Relaxed structures: SnSi2

The crystal structure of SnSi2 was changed from C2/m to fluorite, AlB2 type or MoSi2 type. The composition was held, and the atoms and the lattice relaxed within each structure's symmetry.

SnSi2 (Imma), unstable to distortion according to a learned potential, relaxed in PBEsol (GPAW):
{"group": "Imma", "cell": {"a": 3.579, "b": 5.381, "c": 12.167}, "sites": [["Si", "4e", 0, 0.25, 0.6757], ["Si", "4e", 0, 0.25, 0.9659], ["Sn", "4e", 0, 0.25, 0.3595]]}

SnSi2 (Imma), unstable to distortion according to a learned potential, relaxed in optB86b-vdW (VASP):
{"group": "Imma", "cell": {"a": 3.617, "b": 5.467, "c": 12.234}, "sites": [["Si", "4e", 0, 0.25, 0.6746], ["Si", "4e", 0, 0.25, 0.9652], ["Sn", "4e", 0, 0.25, 0.3591]]}

SnSi2 (Fm-3m), unstable to distortion according to a learned potential, relaxed in optB86b-vdW (VASP):
{"group": "Fm-3m", "cell": {"a": 6.557}, "sites": [["Si", "8c", 0.25, 0.25, 0.25], ["Sn", "4a", 0, 0, 0]]}

SnSi2 (P6/mmm), unstable to distortion according to a learned potential, relaxed in optB86b-vdW (VASP):
{"group": "P6/mmm", "cell": {"a": 4.204, "c": 3.971}, "sites": [["Si", "2d", "1/3", "2/3", 0.5], ["Sn", "1a", 0, 0, 0]]}

SnSi2 (I4/mmm), relaxed in optB86b-vdW (VASP):
{"group": "I4/mmm", "cell": {"a": 3.371, "c": 10.339}, "sites": [["Si", "4e", 0, 0, 0.2906], ["Sn", "2a", 0, 0, 0]]}
